Na2CoSn2O6 (Fdd2)

The starting structure is that of Na2ZnSi2O6 (Fdd2), with Zn replaced by Co, and Si replaced by Sn.

VASP relaxed the atoms and the lattice in PBE+U, with PBE PAW potentials (O, Na_pv, Co, Sn_d), a 520 eV cutoff, Gaussian smearing of 0.05 eV, U = 3.32 eV on Co d and 4×4×4 k-points along the computed cell's own vectors. r2SCAN was run once at that geometry, with no U, from the same starting spins. The spins are collinear and spin–orbit coupling is left out, so no moment has an orbital part. An atom's moment is the part within a sphere round it, so the atoms' moments needn't add up to the cell's. In a test, such moments on V to Ni lay typically 0.2 to 0.4 μB from measured ordered moments. In a test, a search of spin orders like the one below ended with antiparallel spins for three in four known antiferromagnets, and with parallel ones for seven in eight ferromagnets.

Computing times, on virtual CPUs of a shared Intel Xeon server
Method | k-points | Work | Runs | Total CPU time
PBE+U (VASP) | 4×4×4 | 1 cell of 22 atoms, relaxed | 5 | 2.2 h
r2SCAN (VASP) | 4×4×4 | 1 cell of 22 atoms, fixed geometry | 1 | 67 min
A total includes any relaxation, mostly from another method's geometry, and further runs for band edges, spin states, other properties or references, whose cells and meshes can differ.

The PBE+U formation energy is against the pure elements, each relaxed by the same method but with no U on Co. It includes the fitted corrections of Wang et al. (2021) that the Materials Project uses: −0.687 eV for each O and −1.638 eV for each Co. In a test on known compounds, such values lay typically 0.05 eV per atom from measured enthalpies, and over 0.18 in one case of ten. It doesn't show whether the crystal is stable against other compounds.

The crystal is orthorhombic (Fdd2). Its 22-atom cell in JSON:
{"lattice_angstrom": [[-3.9183, 0.0, -4.1978], [3.9183, 0.0, -4.1978], [-3.9183, -11.2239, 0.0]], "species": ["O", "O", "O", "O", "O", "O", "O", "O", "O", "O", "O", "O", "Na", "Na", "Na", "Na", "Co", "Co", "Sn", "Sn", "Sn", "Sn"], "fractional": [[0.097, 0.6681, 0.0009], [0.6681, 0.097, 0.9991], [0.4172, 0.8479, 0.5009], [0.8479, 0.4172, 0.4991], [0.0074, 0.0855, 0.2352], [0.0855, 0.0074, 0.7648], [0.6003, 0.9926, 0.7352], [0.9926, 0.6003, 0.2648], [0.5381, 0.7227, 0.1485], [0.7227, 0.5381, 0.8515], [0.4365, 0.3242, 0.3515], [0.3242, 0.4365, 0.6485], [0.7166, 0.349, 0.1711], [0.349, 0.7166, 0.8289], [0.9279, 0.6378, 0.6711], [0.6378, 0.9279, 0.3289], [0.7637, 0.7637, 0.0], [0.5137, 0.5137, 0.5], [0.195, 0.7611, 0.1503], [0.7611, 0.195, 0.8497], [0.3607, 0.0953, 0.6503], [0.0953, 0.3607, 0.3497]]}

Spin moments in μB, in the same order of atoms:
PBE+U: 0.04 0.04 0.04 0.04 0.00 0.00 0.00 0.00 0.04 0.04 0.04 0.04 0.00 0.00 0.00 0.00 2.68 2.68 0.01 0.01 0.01 0.01
r2SCAN: 0.06 0.06 0.06 0.06 0.00 0.00 0.00 0.00 0.06 0.06 0.06 0.06 0.00 0.00 0.00 0.00 2.63 2.63 0.01 0.01 0.01 0.01

Property | Method and value
Net spin moment of the 22-atom cell | PBE+U gives 6.00 μB, r2SCAN gives 6.01 μB
Formation energy | PBE+U gives −1.814 eV/atom
Volume | PBE+U gives 16.78 Å³ per atom

In PBE+U the state given has parallel spins, and a gap at the computed k-points. Its spins started with sizes of 4 μB on Co. The crystal was first relaxed from a start with parallel spins, and one other pattern of signs was then tried at that geometry. The first state is the one given. The other had antiparallel spins that cancel, and lay within 1 meV per atom of Co of it, above or below. So small a difference leaves the true order open. The relaxation kept the symmetry of the atoms and their starting spins. Any distortions of under 0.02 Å were then averaged out.